Relaxed structures: TiCu2Al

In TiCu2Al, every Cu atom was replaced by Ag or Pt. Each began in the structure of TiCu2Al, and the atoms and the lattice relaxed within its symmetry.

TiCu2Al (P4/mmm), spin-polarized, relaxed in r2SCAN (our DFT code):
{"group": "P4/mmm", "cell": {"a": 2.874, "c": 6.564}, "sites": [["Al", "1a", 0, 0, 0], ["Cu", "2h", 0.5, 0.5, 0.2286], ["Ti", "1b", 0, 0, 0.5]]}

TiCu2Al (P4/mmm), spin-polarized, relaxed in PBEsol (our DFT code):
{"group": "P4/mmm", "cell": {"a": 2.868, "c": 6.496}, "sites": [["Al", "1a", 0, 0, 0], ["Cu", "2h", 0.5, 0.5, 0.2324], ["Ti", "1b", 0, 0, 0.5]]}

TiCu2Al (P4/mmm), spin-polarized, relaxed in rMS-RPBEl (VASP):
{"group": "P4/mmm", "cell": {"a": 2.895, "c": 6.553}, "sites": [["Al", "1a", 0, 0, 0], ["Cu", "2h", 0.5, 0.5, 0.2288], ["Ti", "1b", 0, 0, 0.5]]}

TiCu2Al (P4/mmm), spin-polarized, relaxed in HSE06 (our DFT code):
{"group": "P4/mmm", "cell": {"a": 2.852, "c": 6.801}, "sites": [["Al", "1a", 0, 0, 0], ["Cu", "2h", 0.5, 0.5, 0.2305], ["Ti", "1b", 0, 0, 0.5]]}

TiCu2Al (P4/mmm), spin-polarized, relaxed in HISS (our DFT code):
{"group": "P4/mmm", "cell": {"a": 2.842, "c": 6.813}, "sites": [["Al", "1a", 0, 0, 0], ["Cu", "2h", 0.5, 0.5, 0.2294], ["Ti", "1b", 0, 0, 0.5]]}

TiAg2Al (P4/mmm), spin-polarized, relaxed in PBEsol (our DFT code):
{"group": "P4/mmm", "cell": {"a": 2.982, "c": 7.298}, "sites": [["Ag", "2h", 0.5, 0.5, 0.2354], ["Al", "1a", 0, 0, 0], ["Ti", "1b", 0, 0, 0.5]]}

TiAg2Al (P4/mmm), spin-polarized, relaxed in rMS-RPBEl (VASP):
{"group": "P4/mmm", "cell": {"a": 3.05, "c": 7.182}, "sites": [["Ag", "2h", 0.5, 0.5, 0.2306], ["Al", "1a", 0, 0, 0], ["Ti", "1b", 0, 0, 0.5]]}

TiAg2Al (P4/mmm), spin-polarized, relaxed in HSE06 (our DFT code):
{"group": "P4/mmm", "cell": {"a": 2.978, "c": 7.58}, "sites": [["Ag", "2h", 0.5, 0.5, 0.2347], ["Al", "1a", 0, 0, 0], ["Ti", "1b", 0, 0, 0.5]]}

TiAg2Al (P4/mmm), spin-polarized, relaxed in HISS (our DFT code):
{"group": "P4/mmm", "cell": {"a": 2.98, "c": 7.616}, "sites": [["Ag", "2h", 0.5, 0.5, 0.2335], ["Al", "1a", 0, 0, 0], ["Ti", "1b", 0, 0, 0.5]]}

TiPt2Al (P4/mmm), relaxed in PBEsol (our DFT code):
{"group": "P4/mmm", "cell": {"a": 2.82, "c": 7.321}, "sites": [["Al", "1a", 0, 0, 0], ["Pt", "2h", 0.5, 0.5, 0.2338], ["Ti", "1b", 0, 0, 0.5]]}

TiPt2Al (P4/mmm), relaxed in rMS-RPBEl (VASP):
{"group": "P4/mmm", "cell": {"a": 2.83, "c": 7.357}, "sites": [["Al", "1a", 0, 0, 0], ["Pt", "2h", 0.5, 0.5, 0.2325], ["Ti", "1b", 0, 0, 0.5]]}

TiPt2Al (P4/mmm), relaxed in HSE06 (our DFT code):
{"group": "P4/mmm", "cell": {"a": 2.82, "c": 7.366}, "sites": [["Al", "1a", 0, 0, 0], ["Pt", "2h", 0.5, 0.5, 0.2303], ["Ti", "1b", 0, 0, 0.5]]}

TiPt2Al (P4/mmm), relaxed in HISS (our DFT code):
{"group": "P4/mmm", "cell": {"a": 2.81, "c": 7.354}, "sites": [["Al", "1a", 0, 0, 0], ["Pt", "2h", 0.5, 0.5, 0.2283], ["Ti", "1b", 0, 0, 0.5]]}

TiAg2Al (P4/mmm), held on the lattice of TiCu2Al, relaxed in r2SCAN (our DFT code):
{"group": "P4/mmm", "cell": {"a": 2.873, "c": 6.566}, "sites": [["Ag", "2h", 0.5, 0.5, 0.2316], ["Al", "1a", 0, 0, 0], ["Ti", "1b", 0, 0, 0.5]]}

TiAg2Al (P4/mmm), held on the lattice of TiCu2Al, relaxed in PBEsol (our DFT code):
{"group": "P4/mmm", "cell": {"a": 2.868, "c": 6.496}, "sites": [["Ag", "2h", 0.5, 0.5, 0.2323], ["Al", "1a", 0, 0, 0], ["Ti", "1b", 0, 0, 0.5]]}

TiAg2Al (P4/mmm), held on the lattice of TiCu2Al, relaxed in rMS-RPBEl (VASP):
{"group": "P4/mmm", "cell": {"a": 2.894, "c": 6.557}, "sites": [["Ag", "2h", 0.5, 0.5, 0.2311], ["Al", "1a", 0, 0, 0], ["Ti", "1b", 0, 0, 0.5]]}

TiAg2Al (P4/mmm), held on the lattice of TiCu2Al, relaxed in HSE06 (our DFT code):
{"group": "P4/mmm", "cell": {"a": 2.852, "c": 6.802}, "sites": [["Ag", "2h", 0.5, 0.5, 0.2325], ["Al", "1a", 0, 0, 0], ["Ti", "1b", 0, 0, 0.5]]}

TiAg2Al (P4/mmm), held on the lattice of TiCu2Al, relaxed in HISS (our DFT code):
{"group": "P4/mmm", "cell": {"a": 2.843, "c": 6.81}, "sites": [["Ag", "2h", 0.5, 0.5, 0.232], ["Al", "1a", 0, 0, 0], ["Ti", "1b", 0, 0, 0.5]]}
